Relaxed structures: WMoIrPt

A uniaxial stress strained WMoIrPt along [001]. Positive strain is tensile. Indices refer to the conventional cell of the ordered crystal (Pmm2). The atoms and the rest of the lattice relaxed, so that the only stress is the imposed one.

WMoIrPt (Pmm2), relaxed in r2SCAN (VASP):
{"group": "Pmm2", "cell": {"a": 2.757, "b": 4.468, "c": 4.88}, "sites": [["Ir", "1c", 0.5, 0, 0.6728], ["Mo", "1b", 0, 0.5, 0.831], ["Pt", "1d", 0.5, 0.5, 0.3305], ["W", "1a", 0, 0, 0.1657]]}

WMoIrPt (Pmm2), relaxed in PBE (VASP):
{"group": "Pmm2", "cell": {"a": 2.772, "b": 4.488, "c": 4.899}, "sites": [["Ir", "1c", 0.5, 0, 0.6731], ["Mo", "1b", 0, 0.5, 0.8308], ["Pt", "1d", 0.5, 0.5, 0.3304], ["W", "1a", 0, 0, 0.1658]]}

WMoIrPt (Pmm2), relaxed in SCAN (VASP):
{"group": "Pmm2", "cell": {"a": 2.722, "b": 4.419, "c": 4.824}, "sites": [["Ir", "1c", 0.5, 0, 0.6723], ["Mo", "1b", 0, 0.5, 0.8312], ["Pt", "1d", 0.5, 0.5, 0.3307], ["W", "1a", 0, 0, 0.1659]]}

WMoIrPt (Pmm2), -2% uniaxial strain along [001], relaxed in r2SCAN (VASP):
{"group": "Pmm2", "cell": {"a": 2.77, "b": 4.49, "c": 4.782}, "sites": [["Ir", "1c", 0.5, 0, 0.6725], ["Mo", "1b", 0, 0.5, 0.8301], ["Pt", "1d", 0.5, 0.5, 0.3303], ["W", "1a", 0, 0, 0.1671]]}

WMoIrPt (Pmm2), -2% uniaxial strain along [001], relaxed in PBE (VASP):
{"group": "Pmm2", "cell": {"a": 2.785, "b": 4.509, "c": 4.801}, "sites": [["Ir", "1c", 0.5, 0, 0.6727], ["Mo", "1b", 0, 0.5, 0.8299], ["Pt", "1d", 0.5, 0.5, 0.3302], ["W", "1a", 0, 0, 0.1672]]}

WMoIrPt (Pmm2), -2% uniaxial strain along [001], relaxed in SCAN (VASP):
{"group": "Pmm2", "cell": {"a": 2.734, "b": 4.441, "c": 4.728}, "sites": [["Ir", "1c", 0.5, 0, 0.6718], ["Mo", "1b", 0, 0.5, 0.8302], ["Pt", "1d", 0.5, 0.5, 0.3308], ["W", "1a", 0, 0, 0.1672]]}

WMoIrPt (Pmm2), -1% uniaxial strain along [001], relaxed in r2SCAN (VASP):
{"group": "Pmm2", "cell": {"a": 2.763, "b": 4.479, "c": 4.831}, "sites": [["Ir", "1c", 0.5, 0, 0.6726], ["Mo", "1b", 0, 0.5, 0.8306], ["Pt", "1d", 0.5, 0.5, 0.3304], ["W", "1a", 0, 0, 0.1664]]}

WMoIrPt (Pmm2), -1% uniaxial strain along [001], relaxed in PBE (VASP):
{"group": "Pmm2", "cell": {"a": 2.778, "b": 4.499, "c": 4.85}, "sites": [["Ir", "1c", 0.5, 0, 0.6729], ["Mo", "1b", 0, 0.5, 0.8303], ["Pt", "1d", 0.5, 0.5, 0.3303], ["W", "1a", 0, 0, 0.1665]]}

WMoIrPt (Pmm2), -1% uniaxial strain along [001], relaxed in SCAN (VASP):
{"group": "Pmm2", "cell": {"a": 2.728, "b": 4.43, "c": 4.776}, "sites": [["Ir", "1c", 0.5, 0, 0.672], ["Mo", "1b", 0, 0.5, 0.8308], ["Pt", "1d", 0.5, 0.5, 0.3307], ["W", "1a", 0, 0, 0.1665]]}

WMoIrPt (Pmm2), +1% uniaxial strain along [001], relaxed in r2SCAN (VASP):
{"group": "Pmm2", "cell": {"a": 2.751, "b": 4.457, "c": 4.929}, "sites": [["Ir", "1c", 0.5, 0, 0.6731], ["Mo", "1b", 0, 0.5, 0.8315], ["Pt", "1d", 0.5, 0.5, 0.3306], ["W", "1a", 0, 0, 0.1649]]}

WMoIrPt (Pmm2), +1% uniaxial strain along [001], relaxed in PBE (VASP):
{"group": "Pmm2", "cell": {"a": 2.766, "b": 4.477, "c": 4.948}, "sites": [["Ir", "1c", 0.5, 0, 0.6733], ["Mo", "1b", 0, 0.5, 0.8312], ["Pt", "1d", 0.5, 0.5, 0.3305], ["W", "1a", 0, 0, 0.165]]}

WMoIrPt (Pmm2), +1% uniaxial strain along [001], relaxed in SCAN (VASP):
{"group": "Pmm2", "cell": {"a": 2.717, "b": 4.408, "c": 4.872}, "sites": [["Ir", "1c", 0.5, 0, 0.6726], ["Mo", "1b", 0, 0.5, 0.8315], ["Pt", "1d", 0.5, 0.5, 0.3307], ["W", "1a", 0, 0, 0.1652]]}

WMoIrPt (Pmm2), +2% uniaxial strain along [001], relaxed in r2SCAN (VASP):
{"group": "Pmm2", "cell": {"a": 2.745, "b": 4.446, "c": 4.978}, "sites": [["Ir", "1c", 0.5, 0, 0.6733], ["Mo", "1b", 0, 0.5, 0.8319], ["Pt", "1d", 0.5, 0.5, 0.3307], ["W", "1a", 0, 0, 0.1641]]}

WMoIrPt (Pmm2), +2% uniaxial strain along [001], relaxed in PBE (VASP):
{"group": "Pmm2", "cell": {"a": 2.76, "b": 4.466, "c": 4.997}, "sites": [["Ir", "1c", 0.5, 0, 0.6735], ["Mo", "1b", 0, 0.5, 0.8316], ["Pt", "1d", 0.5, 0.5, 0.3306], ["W", "1a", 0, 0, 0.1643]]}

WMoIrPt (Pmm2), +2% uniaxial strain along [001], relaxed in SCAN (VASP):
{"group": "Pmm2", "cell": {"a": 2.712, "b": 4.397, "c": 4.921}, "sites": [["Ir", "1c", 0.5, 0, 0.6729], ["Mo", "1b", 0, 0.5, 0.8318], ["Pt", "1d", 0.5, 0.5, 0.3307], ["W", "1a", 0, 0, 0.1646]]}

WMoIrPt (Pmm2), +2% uniaxial strain along [001], other dimensions held, relaxed in r2SCAN (VASP):
{"group": "Pmm2", "cell": {"a": 2.757, "b": 4.468, "c": 4.978}, "sites": [["Ir", "1c", 0.5, 0, 0.6735], ["Mo", "1b", 0, 0.5, 0.8319], ["Pt", "1d", 0.5, 0.5, 0.3305], ["W", "1a", 0, 0, 0.1642]]}

WMoIrPt (Pmm2), +2% uniaxial strain along [001], other dimensions held, relaxed in PBE (VASP):
{"group": "Pmm2", "cell": {"a": 2.772, "b": 4.488, "c": 4.997}, "sites": [["Ir", "1c", 0.5, 0, 0.6738], ["Mo", "1b", 0, 0.5, 0.8314], ["Pt", "1d", 0.5, 0.5, 0.3304], ["W", "1a", 0, 0, 0.1644]]}

WMoIrPt (Pmm2), +2% uniaxial strain along [001], other dimensions held, relaxed in SCAN (VASP):
{"group": "Pmm2", "cell": {"a": 2.723, "b": 4.419, "c": 4.921}, "sites": [["Ir", "1c", 0.5, 0, 0.6731], ["Mo", "1b", 0, 0.5, 0.8317], ["Pt", "1d", 0.5, 0.5, 0.3305], ["W", "1a", 0, 0, 0.1647]]}
